Relaxed structures: MgSiAs2O8

One point defect at a time was put into MgSiAs2O8: O vacancy (site 3 of 4); As vacancy (site 1 of 2); H interstitial. The perfect cell has 24 atoms. Its lattice was held, and the atoms relaxed.

MgSiAs2O8 (Amm2), relaxed in PBEsol (GPAW):
{"group": "Amm2", "cell": {"a": 5.846, "b": 6.437, "c": 7.284}, "sites": [["As", "2a", 0, 0, 0.6703], ["As", "2b", 0.5, 0, 0.3361], ["Mg", "2a", 0, 0, 0.0609], ["O", "4c", 0.2376, 0, 0.8255], ["O", "4c", 0.3035, 0, 0.1595], ["O", "4d", 0, 0.203, 0.5318], ["O", "4e", 0.5, 0.2144, 0.4714], ["Si", "2b", 0.5, 0, 0.9564]]}

A neutral O vacancy (site 3 of 4) in MgSiAs2O8 (Amm2), 24-atom cell, relaxed in r2SCAN (VASP):
23
Lattice="4.7304 0 -4.305 4.8664 0 5.3473 4.7984 -5.7977 0.5211" pbc="T T T"
O 5.673 -1.561 -3.27
As 6.316 -0.155 -2.563
O 8.438 -2.958 -2.303
O 5.994 -0.185 -0.954
As 8.019 -2.863 -0.692
O 6.375 -2.958 -0.426
O 4.096 -3.516 -0.25
Mg 4.44 -0.055 0.127
O 8.841 -4.036 0.212
O 8.843 -1.689 0.214
Si 5.19 -3.041 0.951
Si 9.825 -2.908 1.293
O 5.598 -1.433 1.399
O 5.662 -4.568 1.47
O 3.218 -0.185 1.572
O 10.405 -4.513 1.93
O 12.782 -5.786 2.537
O 8.448 -2.987 2.486
As 11.155 -5.797 2.754
As 8.014 -2.317 4.055
O 6.412 -2.987 4.339
O 10.786 -5.786 4.354
Mg 9.059 -5.525 5.203

A neutral O vacancy (site 3 of 4) in MgSiAs2O8 (Amm2), 24-atom cell, relaxed in PBEsol (GPAW):
23
Lattice="4.761 0 -4.3328 4.9029 0 5.3874 4.832 -5.8459 0.5273" pbc="T T T"
O 5.704 -1.569 -3.297
As 6.361 -0.157 -2.574
O 8.478 -2.985 -2.329
O 6.039 -0.193 -0.95
As 8.073 -2.874 -0.694
O 6.406 -2.985 -0.444
O 4.126 -3.539 -0.249
Mg 4.478 -0.044 0.138
O 8.906 -4.06 0.222
O 8.911 -1.692 0.227
Si 5.227 -3.057 0.961
Si 9.886 -2.922 1.299
O 5.632 -1.44 1.407
O 5.681 -4.621 1.46
O 3.248 -0.193 1.59
O 10.466 -4.57 1.936
O 8.055 -0.002 2.056
O 8.505 -3.023 2.5
As 11.242 -5.843 2.789
O 6.051 -0.002 3.88
As 8.063 -2.326 4.078
O 6.451 -3.023 4.37
Mg 9.149 -5.559 5.271

A neutral As vacancy (site 1 of 2) in MgSiAs2O8 (Amm2), 24-atom cell, spin-polarized, relaxed in r2SCAN (VASP):
{"group": "Imm2", "cell": {"a": 6.396, "b": 11.595, "c": 7.23}, "sites": [["As", "2b", 0, 0.5, 0.3293], ["As", "4d", 0, 0.2451, 0.6585], ["Mg", "2a", 0, 0, 0.0152], ["Mg", "2b", 0, 0.5, 0.9318], ["O", "4c", 0.0956, 0, 0.4865], ["O", "4c", 0.203, 0.5, 0.4668], ["O", "4d", 0, 0.146, 0.1837], ["O", "4d", 0, 0.1501, 0.8381], ["O", "4d", 0, 0.3517, 0.8268], ["O", "4d", 0, 0.3924, 0.1555], ["O", "8e", 0.2123, 0.2414, 0.5224], ["Si", "4d", 0, 0.2538, 0.0368]]}

A neutral As vacancy (site 1 of 2) in MgSiAs2O8 (Amm2), 24-atom cell, spin-polarized, relaxed in PBEsol (GPAW):
{"group": "Imm2", "cell": {"a": 6.437, "b": 11.692, "c": 7.284}, "sites": [["As", "2b", 0, 0.5, 0.33], ["As", "4d", 0, 0.2448, 0.659], ["Mg", "2a", 0, 0, 0.0174], ["Mg", "2b", 0, 0.5, 0.9325], ["O", "4c", 0.0941, 0, 0.4856], ["O", "4c", 0.2031, 0.5, 0.4688], ["O", "4d", 0, 0.1461, 0.1833], ["O", "4d", 0, 0.1497, 0.8395], ["O", "4d", 0, 0.3513, 0.8288], ["O", "4d", 0, 0.3928, 0.1545], ["O", "8e", 0.2113, 0.2413, 0.5199], ["Si", "4d", 0, 0.2535, 0.0367]]}

A neutral H interstitial in MgSiAs2O8 (Amm2), 24-atom cell, spin-polarized, relaxed in r2SCAN (VASP):
25
Lattice="4.7304 0 -4.305 4.8664 0 5.3473 4.7984 -5.7977 0.5211" pbc="T T T"
O 5.777 -1.801 -3.155
O 8.334 -2.839 -2.368
O 6.176 0 -1.026
As 7.976 -2.915 -0.739
O 6.32 -2.839 -0.535
O 4.054 -4 -0.296
O 4.027 -1.715 -0.327
O 8.825 -4.082 0.194
O 8.853 -1.798 0.225
Mg 4.573 0 0.273
Si 5.046 -2.833 0.793
Si 9.844 -2.965 1.314
O 5.669 -1.299 1.478
As 1.387 0 1.524
O 5.845 -3.997 1.671
O 3.128 0 1.748
O 10.468 -4.498 1.999
O 8.096 0 2.184
As 6.455 0 2.341
O 8.402 -2.959 2.458
H 2.635 0 2.895
O 6.144 0 3.96
As 8.044 -2.883 4.087
O 6.388 -2.959 4.291
Mg 4.469 0 4.911

A neutral H interstitial in MgSiAs2O8 (Amm2), 24-atom cell, spin-polarized, relaxed in PBEsol (GPAW):
25
Lattice="4.761 0 -4.3328 4.9029 0 5.3874 4.832 -5.8459 0.5273" pbc="T T T"
O 5.815 -1.82 -3.175
O 8.374 -2.86 -2.391
O 6.219 0 -1.028
As 8.031 -2.941 -0.74
O 6.355 -2.86 -0.553
O 4.089 -4.032 -0.29
O 4.065 -1.732 -0.315
O 8.897 -4.114 0.212
O 8.921 -1.814 0.238
Mg 4.612 0 0.285
Si 5.079 -2.857 0.798
Si 9.911 -2.989 1.326
O 5.708 -1.306 1.49
As 1.393 0 1.53
O 5.886 -4.026 1.685
O 3.153 0 1.762
O 10.54 -4.54 2.018
O 8.172 0 2.217
As 6.512 0 2.373
O 8.445 -2.986 2.469
H 2.649 0 2.911
O 6.201 0 4.011
As 8.102 -2.905 4.12
O 6.426 -2.986 4.307
Mg 4.488 0 4.931
